Tetragonal Rh2Au3 from first principles

Rh2Au3 was built from Rh2Ni3 (I4/mmm) by replacing Ni by Au.

Method
We optimised the atoms and lattice with plane-wave r2SCAN, keeping the symmetry. For comparison we relaxed it with the hybrid HSE06 and PBEsol.

Computing times, on virtual CPUs of a shared AMD EPYC server
Method | k-points | One run
r2SCAN | 14×14×14 | 1.8 min on 2 CPUs
PBEsol | 14×14×14 | 1.9 min on 1 CPU
r2SCAN+rVV10 | 14×14×14 | 96 s on 2 CPUs
HSE06 | 11×11×11 | 66 s on 16 CPUs
PBEsol+DMFT (w2dynamics) | 12×12×12 | not given
One run is the wall time to compute the 5-atom cell from scratch, at fixed geometry with those k-points, plus any analysis of its bands, orbitals and charges, which differs between methods. DMFT's k-points and times are for primitive cells, which can have fewer atoms, and one run covers its bands and all the iterations of its loop.

r2SCAN tends to overstate a metal's moments. HSE06 tends to make a metal's bands too wide and its moments too large, so a GGA is often nearer to measurement. The density of states is a broadened average over interpolated bands, and can be 20% or more from the value at the Fermi level itself. Bulk Rh2Au3 was computed with parallel spins. At its relaxed geometry under PBEsol, one antiparallel start ends within 15 meV per magnetic atom, so the true order is left open. That test may not hold for r2SCAN, which finds much larger moments.

Properties
Property | Method and value
Formation energy (eV/atom) | r2SCAN gives 0.172, PBEsol gives 0.190
Spin moment per atom (μB) | r2SCAN gives 0.39, HSE06 gives 0.54, PBEsol gives 0.22
Volume per atom (Å³) | r2SCAN gives 16.06, PBEsol gives 15.59
Bulk modulus (GPa) | PBEsol gives 208
Density of states at E_F (states/eV per atom) | r2SCAN gives 0.83, HSE06 gives 0.46, PBEsol gives 1.27
Shear modulus (GPa) | PBEsol gives 53

It has no band gap in r2SCAN, and the states at the Fermi level are mainly Rh d. It has none in HSE06 either. Dynamical mean-field theory (PBEsol+DMFT in w2dynamics; U = 4.5 eV and J = 0.67 eV on Rh d) describes the paramagnet at 600 K. Such results depend on U and J. The paramagnet is a Fermi liquid. It has a mass enhancement of 1.4 and no large unscreened d moment.

Stability
At 0 K, r2SCAN finds no imaginary vibration at the zone centre. In r2SCAN it is unstable against its elements.

Structure
{"space_group": "I4/mmm (No. 139)", "abc_angstrom": [2.815, 2.815, 20.27], "angles": [90, 90, 90], "sites": [["Au", "2a", 0, 0, 0], ["Au", "4e", 0, 0, 0.1961], ["Rh", "4e", 0, 0, 0.4023]]}